Relaxed structures: Cd4HgS3Te2

In Cd4HgS3Te2, one Te atom in 6 (site 1 of 2) was replaced by P or Sb. All runs used one cell of 30 atoms, in which the atoms and the lattice relaxed.

Cd4HgS3Te2 (Cm), relaxed in r2SCAN:
{"group": "Cm", "cell": {"a": 7.536, "b": 4.349, "c": 17.996, "beta": 98.07}, "sites": [["Cd", "2a", 0.1027, 0.5, 0.8074], ["Cd", "2a", 0.2085, 0, 0.6255], ["Cd", "2a", 0.3004, 0.5, 0.4017], ["Cd", "2a", 0.3918, 0, 0.1755], ["Hg", "2a", 0.4971, 0.5, 0.991], ["S", "2a", 0.0454, 0, 0.1365], ["S", "2a", 0.1502, 0.5, 0.9503], ["S", "2a", 0.256, 0, 0.7675], ["Te", "2a", 0.353, 0.5, 0.5592], ["Te", "2a", 0.445, 0, 0.3355]]}

Cd4HgS3Te2 (Cm), relaxed in PBEsol:
{"group": "Cm", "cell": {"a": 7.456, "b": 4.304, "c": 17.846, "beta": 98.06}, "sites": [["Cd", "2a", 0.1081, 0.5, 0.8242], ["Cd", "2a", 0.1994, 0, 0.5981], ["Cd", "2a", 0.2915, 0.5, 0.3744], ["Cd", "2a", 0.3974, 0, 0.1928], ["Hg", "2a", 0.0029, 0, 0.0089], ["S", "2a", 0.2441, 0.5, 0.2326], ["S", "2a", 0.3499, 0, 0.0498], ["S", "2a", 0.4546, 0.5, 0.8636], ["Te", "2a", 0.055, 0.5, 0.6646], ["Te", "2a", 0.1471, 0, 0.4411]]}

Cd4HgS3Te2 (Cm), relaxed in r2SCAN+D4:
{"group": "Cm", "cell": {"a": 7.506, "b": 4.33, "c": 17.92, "beta": 98.08}, "sites": [["Cd", "2a", 0.1083, 0.5, 0.8248], ["Cd", "2a", 0.1996, 0, 0.5983], ["Cd", "2a", 0.2915, 0.5, 0.3742], ["Cd", "2a", 0.3973, 0, 0.1926], ["Hg", "2a", 0.003, 0, 0.0092], ["S", "2a", 0.2438, 0.5, 0.2322], ["S", "2a", 0.3497, 0, 0.0495], ["S", "2a", 0.4546, 0.5, 0.8635], ["Te", "2a", 0.0551, 0.5, 0.6648], ["Te", "2a", 0.147, 0, 0.4408]]}

Cd4HgS3Te2 (Cm), relaxed in HSE06:
{"group": "Cm", "cell": {"a": 7.541, "b": 4.354, "c": 18.003, "beta": 98.02}, "sites": [["Cd", "2a", 0.1076, 0.5, 0.8227], ["Cd", "2a", 0.1996, 0, 0.5987], ["Cd", "2a", 0.2919, 0.5, 0.3759], ["Cd", "2a", 0.3977, 0, 0.1932], ["Hg", "2a", 0.0026, 0, 0.0075], ["S", "2a", 0.2445, 0.5, 0.2334], ["S", "2a", 0.35, 0, 0.0499], ["S", "2a", 0.4545, 0.5, 0.8636], ["Te", "2a", 0.0547, 0.5, 0.664], ["Te", "2a", 0.147, 0, 0.4411]]}

Cd4HgS3Te2 (Cm), relaxed in r2SCAN0:
{"group": "Cm", "cell": {"a": 7.503, "b": 4.332, "c": 17.9, "beta": 98.03}, "sites": [["Cd", "2a", 0.1077, 0.5, 0.8233], ["Cd", "2a", 0.1996, 0, 0.5987], ["Cd", "2a", 0.2918, 0.5, 0.3756], ["Cd", "2a", 0.3977, 0, 0.1931], ["Hg", "2a", 0.0027, 0, 0.0079], ["S", "2a", 0.2443, 0.5, 0.2329], ["S", "2a", 0.3499, 0, 0.0496], ["S", "2a", 0.4545, 0.5, 0.8638], ["Te", "2a", 0.0548, 0.5, 0.6643], ["Te", "2a", 0.1469, 0, 0.4409]]}

P substituting for Te (site 1 of 2) in Cd4HgS3Te2 (Cm), 1 in 6, relaxed in r2SCAN:
30
Lattice="-0.0004 7.4523 0.0012 6.4533 3.7258 0.0025 -2.1563 -1.2449 -17.7825" pbc="T T T"
S -0.025 2.469 -15.305
S 4.298 2.505 -15.304
S 2.167 6.195 -15.304
Cd 2.146 1.239 -14.629
Cd -0.005 4.966 -14.629
Cd 4.297 4.965 -14.363
Te 2.149 1.24 -11.778
Te -0.003 4.967 -11.778
P 4.299 4.966 -11.827
Cd -0.214 0.121 -10.762
Cd 2.359 3.846 -10.76
Cd 4.3 7.206 -10.759
Te 2.142 3.721 -7.932
Te 0.005 7.45 -7.932
Te 4.302 7.458 -7.931
Cd -0.018 2.474 -6.684
Cd 4.3 2.501 -6.691
Cd 2.164 6.2 -6.691
S -0.001 2.484 -4.163
S 2.148 6.21 -4.17
S 4.3 9.934 -4.169
Cd -0.002 4.969 -3.414
Cd 4.298 4.966 -3.412
Cd 2.151 8.692 -3.413
S 0 4.987 -0.877
S 4.285 4.958 -0.876
S 2.167 8.685 -0.876
Hg 0 0.041 -0.083
Hg 2.115 3.705 -0.082
Hg 4.337 7.432 -0.081

P substituting for Te (site 1 of 2) in Cd4HgS3Te2 (Cm), 1 in 6, relaxed in PBEsol:
30
Lattice="-0.0009 7.374 0.0014 6.3847 3.6862 0.0028 -2.1341 -1.2321 -17.6398" pbc="T T T"
S -0.025 2.444 -15.182
S 4.252 2.479 -15.181
S 2.144 6.13 -15.181
Cd 2.123 1.226 -14.504
Cd -0.006 4.913 -14.504
Cd 4.251 4.912 -14.259
Te 2.126 1.227 -11.682
Te -0.003 4.915 -11.682
P 4.254 4.914 -11.743
Cd -0.212 0.12 -10.675
Cd 2.334 3.806 -10.672
Cd 4.253 7.13 -10.672
Te 2.116 3.68 -7.875
Te 0.005 7.37 -7.876
Te 4.256 7.381 -7.875
Cd -0.021 2.446 -6.624
Cd 4.254 2.476 -6.63
Cd 2.142 6.133 -6.63
S -0.002 2.457 -4.13
S 2.125 6.144 -4.136
S 4.253 9.829 -4.135
Cd -0.003 4.916 -3.383
Cd 4.252 4.913 -3.381
Cd 2.126 8.6 -3.382
S 0 4.93 -0.869
S 4.244 4.909 -0.867
S 2.14 8.596 -0.867
Hg 0 0.026 -0.086
Hg 2.105 3.674 -0.084
Hg 4.278 7.361 -0.083

P substituting for Te (site 1 of 2) in Cd4HgS3Te2 (Cm), 1 in 6, relaxed in r2SCAN+D4:
30
Lattice="-0.0003 7.4195 0.0013 6.425 3.7095 0.0026 -2.1471 -1.2396 -17.7141" pbc="T T T"
S -0.027 2.458 -15.246
S 4.278 2.495 -15.245
S 2.158 6.167 -15.245
Cd 2.136 1.233 -14.574
Cd -0.005 4.943 -14.574
Cd 4.278 4.943 -14.313
P 4.28 4.944 -11.787
Te 2.139 1.235 -11.735
Te -0.003 4.945 -11.735
Cd -0.214 0.12 -10.718
Cd 2.348 3.829 -10.716
Cd 4.281 7.174 -10.716
Te 2.131 3.703 -7.903
Te 0.006 7.417 -7.904
Te 4.284 7.427 -7.903
Cd -0.019 2.462 -6.654
Cd 4.282 2.491 -6.662
Cd 2.157 6.172 -6.662
S 2.139 6.182 -4.151
S -0.001 2.473 -4.143
S 4.281 9.891 -4.149
Cd -0.002 4.948 -3.401
Cd 4.279 4.944 -3.399
Cd 2.142 8.654 -3.4
S 4.266 4.936 -0.871
S 0 4.966 -0.873
S 2.159 8.646 -0.872
Hg 0 0.04 -0.085
Hg 2.106 3.689 -0.083
Hg 4.318 7.399 -0.082

P substituting for Te (site 1 of 2) in Cd4HgS3Te2 (Cm), 1 in 6, relaxed in HSE06:
30
Lattice="0.0001 7.4494 0 6.4514 3.7247 0 -2.1505 -1.2416 -17.83" pbc="T T T"
S -0.018 2.473 -15.354
S 4.3 2.503 -15.354
S 2.168 6.197 -15.354
Cd 2.15 1.241 -14.662
Cd 0 4.966 -14.662
Cd 4.301 4.966 -14.408
P 4.301 4.966 -11.862
Te 2.151 1.241 -11.809
Te 0 4.967 -11.809
Cd -0.208 0.121 -10.781
Cd 2.359 3.845 -10.782
Cd 4.301 7.209 -10.781
Te 2.145 3.721 -7.955
Te 0.005 7.448 -7.955
Te 4.302 7.454 -7.955
Cd -0.013 2.475 -6.71
Cd 4.301 2.499 -6.714
Cd 2.164 6.2 -6.714
S 0.001 2.484 -4.187
S 2.149 6.208 -4.192
S 4.301 9.931 -4.192
Cd 0 4.968 -3.42
Cd 4.3 4.966 -3.42
Cd 2.152 8.69 -3.42
S 0 4.98 -0.88
S 4.289 4.959 -0.88
S 2.163 8.684 -0.88
Hg 0 0.033 -0.079
Hg 2.123 3.709 -0.079
Hg 4.33 7.433 -0.079

Sb substituting for Te (site 1 of 2) in Cd4HgS3Te2 (Cm), 1 in 6, spin-polarized, relaxed in r2SCAN:
30
Lattice="0.0001 7.4941 0.0014 6.4902 3.7471 0.0028 -2.1693 -1.2524 -17.9489" pbc="T T T"
S 0.002 2.499 -15.522
S 2.149 6.247 -15.521
S 4.321 9.978 -15.52
Cd 2.157 1.246 -14.803
Cd -0.006 4.992 -14.803
Cd 4.32 4.992 -14.741
Sb 4.323 4.994 -11.97
Te 2.159 1.248 -11.922
Te -0.003 4.993 -11.922
Cd -0.065 0.032 -10.719
Cd 2.221 3.78 -10.715
Cd 4.322 7.422 -10.716
Te 2.148 3.738 -7.911
Te 0.016 7.484 -7.913
Te 4.326 7.513 -7.911
Cd -0.02 2.486 -6.712
Cd 4.327 2.519 -6.706
Cd 2.182 6.235 -6.706
S -0.003 2.496 -4.185
S 4.326 2.5 -4.179
S 2.165 6.243 -4.179
Cd 2.161 1.249 -3.456
Cd -0.001 4.994 -3.456
Cd 4.327 4.996 -3.444
S 2.158 1.252 -0.912
S -0.001 4.99 -0.912
S 4.331 4.998 -0.902
Hg 2.166 3.748 -0.143
Hg 0.001 7.486 -0.144
Hg 4.32 7.499 -0.143

Sb substituting for Te (site 1 of 2) in Cd4HgS3Te2 (Cm), 1 in 6, spin-polarized, relaxed in PBEsol:
30
Lattice="-0.0051 7.4114 0.0003 6.4108 3.7013 0.0006 -2.1381 -1.2344 -17.8346" pbc="T T T"
S 0.006 2.475 -15.428
S 2.125 6.18 -15.428
S 4.269 9.869 -15.428
Cd 2.136 1.234 -14.712
Cd -0.004 4.94 -14.712
Cd 4.27 4.937 -14.673
Te 2.135 1.238 -11.85
Te -0.001 4.938 -11.85
Sb 4.274 4.939 -11.915
Cd -0.062 0.03 -10.639
Cd 2.195 3.739 -10.63
Cd 4.265 7.34 -10.638
Te 2.12 3.695 -7.864
Te 0.014 7.4 -7.869
Te 4.27 7.431 -7.869
Cd -0.026 2.457 -6.657
Cd 4.275 2.491 -6.651
Cd 2.154 6.164 -6.651
S -0.004 2.469 -4.16
S 4.274 2.47 -4.154
S 2.136 6.173 -4.154
Cd 2.134 1.234 -3.429
Cd -0.005 4.939 -3.429
Cd 4.272 4.938 -3.417
S 2.131 1.237 -0.907
S -0.003 4.935 -0.907
S 4.277 4.941 -0.898
Hg 2.138 3.706 -0.153
Hg -0.005 7.402 -0.154
Hg 4.262 7.414 -0.153

Sb substituting for Te (site 1 of 2) in Cd4HgS3Te2 (Cm), 1 in 6, spin-polarized, relaxed in r2SCAN+D4:
30
Lattice="-0.0004 7.4612 0.0013 6.461 3.7302 0.0025 -2.1589 -1.2465 -17.8823" pbc="T T T"
S 0.004 2.489 -15.465
S 2.141 6.221 -15.464
S 4.304 9.936 -15.463
Cd 2.15 1.242 -14.75
Cd -0.004 4.972 -14.75
Cd 4.303 4.971 -14.695
Te 2.151 1.243 -11.881
Te -0.002 4.972 -11.881
Sb 4.306 4.973 -11.933
Cd -0.064 0.033 -10.677
Cd 2.213 3.765 -10.674
Cd 4.304 7.389 -10.674
Te 2.135 3.72 -7.883
Te 0.015 7.449 -7.884
Te 4.304 7.48 -7.883
Cd -0.023 2.474 -6.683
Cd 4.305 2.508 -6.677
Cd 2.171 6.205 -6.677
S -0.005 2.484 -4.165
S 4.305 2.488 -4.159
S 2.154 6.215 -4.159
Cd 2.15 1.243 -3.444
Cd -0.003 4.971 -3.444
Cd 4.306 4.973 -3.43
S 2.148 1.246 -0.908
S -0.001 4.968 -0.908
S 4.312 4.977 -0.897
Hg 2.157 3.732 -0.146
Hg 0.001 7.452 -0.147
Hg 4.3 7.467 -0.146
